Magnetic moments of Mg3NiSi4O12 (C2)

The starting structure is that of CaMg3Si4O12 (C2), with the Mg on one of its sites replaced by Ni, and Ca replaced by Mg.

VASP relaxed the atoms and the lattice in PBE+U, with PBE PAW potentials (O, Mg, Si, Ni_pv), a 520 eV cutoff, Gaussian smearing of 0.05 eV, U = 6.2 eV on Ni d and 4×4×5 k-points along the computed cell's own vectors. r2SCAN was run once at that geometry, with no U, from the same starting spins. The spins are collinear and spin–orbit coupling is left out, so no moment has an orbital part. An atom's moment is the part within a sphere round it, so the atoms' moments needn't add up to the cell's. In a test, such moments on V to Ni lay typically 0.2 to 0.4 μB from measured ordered moments.

Computing times, on virtual CPUs of a shared Intel Xeon server
Method | k-points | Work | Runs | Total CPU time
PBE+U (VASP) | 4×4×5 | 1 cell of 20 atoms, relaxed | 2 | 22 min
r2SCAN (VASP) | 4×4×5 | 1 cell of 20 atoms, fixed geometry | 1 | 33 min
A total includes any relaxation, mostly from another method's geometry, and further runs for band edges, spin states, other properties or references, whose cells and meshes can differ.

The PBE+U formation energy is against the pure elements, each relaxed by the same method but with no U on Ni. It includes the fitted corrections of Wang et al. (2021) that the Materials Project uses: −0.687 eV for each O and −2.541 eV for each Ni. In a test on known compounds, such values lay typically 0.05 eV per atom from measured enthalpies, and over 0.18 in one case of ten. It doesn't show whether the crystal is stable against other compounds.

The crystal is monoclinic, C2 (No. 5), with a = 10.165 Å, b = 8.820 Å, c = 5.362 Å, β = 112.7°. These and the sites are of the conventional cell, and the computed one has 20 atoms.

Element | Site | Position | Spin moment in PBE+U (μB) | Spin moment in r2SCAN (μB)
O | 4c | 0.1180, 0.0929, 0.4147 | 0.02 | 0.04
O | 4c | 0.3815, 0.4061, 0.0874 | 0.02 | 0.03
O | 4c | 0.3787, 0.2472, 0.5932 | 0.00 | 0.00
O | 4c | 0.3792, 0.7532, 0.0951 | 0.03 | 0.04
O | 4c | 0.1516, 0.4712, 0.6336 | 0.00 | 0.00
O | 4c | 0.1515, 0.5296, 0.1335 | 0.00 | 0.00
Mg | 2b | 0, 0.9018, 1/2 | 0.00 | 0.00
Mg | 2a | 0, 0.7398, 0 | 0.00 | 0.00
Mg | 2b | 0, 0.2603, 1/2 | 0.00 | 0.00
Si | 4c | 0.2921, 0.0904, 0.5451 | 0.00 | 0.00
Si | 4c | 0.2925, 0.9103, 0.0455 | 0.00 | 0.01
Ni | 2a | 0, 0.0963, 0 | 1.81 | 1.72

Property | Method and value
Net spin moment of the 20-atom cell | PBE+U gives 2.00 μB, r2SCAN gives 2.00 μB
Formation energy | PBE+U gives −3.039 eV/atom
Volume | PBE+U gives 11.09 Å³ per atom

In PBE+U the state given has parallel spins, and a gap at the computed k-points. Its spins started with sizes of 3 μB on Ni. The crystal was relaxed from a start with parallel spins. No other order was tried, so the true one is left open. The relaxation kept the symmetry of the atoms and their starting spins. Any distortions of under 0.02 Å were then averaged out.